Relaxed structures: InAl2P3

Biaxial strain was applied to InAl2P3 in the (001) plane. Positive strain is tensile. The atoms and the rest of the lattice relaxed, so that the only stress is the imposed one.

InAl2P3 (Imm2), -1.2% biaxial strain in the (001) plane, relaxed in PBEsol (Quantum ESPRESSO):
{"group": "Imm2", "cell": {"a": 3.908, "b": 11.721, "c": 5.668}, "sites": [["Al", "4d", 0, 0.331, 0.9998], ["In", "2a", 0, 0, 0.0011], ["P", "2b", 0, 0.5, 0.2227], ["P", "4d", 0, 0.1753, 0.2632]]}

InAl2P3 (Imm2), -1.2% biaxial strain in the (001) plane, relaxed in r2SCAN (VASP):
{"group": "Imm2", "cell": {"a": 3.914, "b": 11.749, "c": 5.682}, "sites": [["Al", "4d", 0, 0.3309, 0], ["In", "2a", 0, 0, 0.9989], ["P", "2b", 0, 0.5, 0.7786], ["P", "4d", 0, 0.1757, 0.7362]]}

InAl2P3 (Imm2), +1.2% biaxial strain in the (001) plane, relaxed in PBEsol (Quantum ESPRESSO):
{"group": "Imm2", "cell": {"a": 4.003, "b": 12.005, "c": 5.526}, "sites": [["Al", "4d", 0, 0.3311, 0], ["In", "2a", 0, 0, 0.9993], ["P", "2b", 0, 0.5, 0.7782], ["P", "4d", 0, 0.175, 0.7363]]}

InAl2P3 (Imm2), +1.2% biaxial strain in the (001) plane, relaxed in r2SCAN (VASP):
{"group": "Imm2", "cell": {"a": 4.009, "b": 12.035, "c": 5.545}, "sites": [["Al", "4d", 0, 0.3311, 0.0002], ["In", "2a", 0, 0, 0.0007], ["P", "2b", 0, 0.5, 0.2205], ["P", "4d", 0, 0.1755, 0.2642]]}

InAl2P3 (Imm2), +2.4% biaxial strain in the (001) plane, relaxed in PBEsol (Quantum ESPRESSO):
{"group": "Imm2", "cell": {"a": 4.05, "b": 12.148, "c": 5.451}, "sites": [["Al", "4d", 0, 0.3312, 0.9999], ["In", "2a", 0, 0, 0.9995], ["P", "2b", 0, 0.5, 0.7787], ["P", "4d", 0, 0.1749, 0.736]]}

InAl2P3 (Imm2), +2.4% biaxial strain in the (001) plane, relaxed in r2SCAN (VASP):
{"group": "Imm2", "cell": {"a": 4.057, "b": 12.178, "c": 5.475}, "sites": [["Al", "4d", 0, 0.3312, 0.9997], ["In", "2a", 0, 0, 0.9995], ["P", "2b", 0, 0.5, 0.7799], ["P", "4d", 0, 0.1754, 0.7356]]}

InAl2P3 (Imm2), +2.4% biaxial strain in the (001) plane, other dimensions held, relaxed in PBEsol (Quantum ESPRESSO):
{"group": "Imm2", "cell": {"a": 4.05, "b": 12.148, "c": 5.598}, "sites": [["Al", "4d", 0, 0.3311, 0.9997], ["In", "2a", 0, 0, 0.9999], ["P", "2b", 0, 0.5, 0.7778], ["P", "4d", 0, 0.1749, 0.7365]]}

InAl2P3 (Imm2), +2.4% biaxial strain in the (001) plane, other dimensions held, relaxed in r2SCAN (VASP):
{"group": "Imm2", "cell": {"a": 4.057, "b": 12.178, "c": 5.614}, "sites": [["Al", "4d", 0, 0.3311, 0.9995], ["In", "2a", 0, 0, 0.9999], ["P", "2b", 0, 0.5, 0.7792], ["P", "4d", 0, 0.1754, 0.736]]}
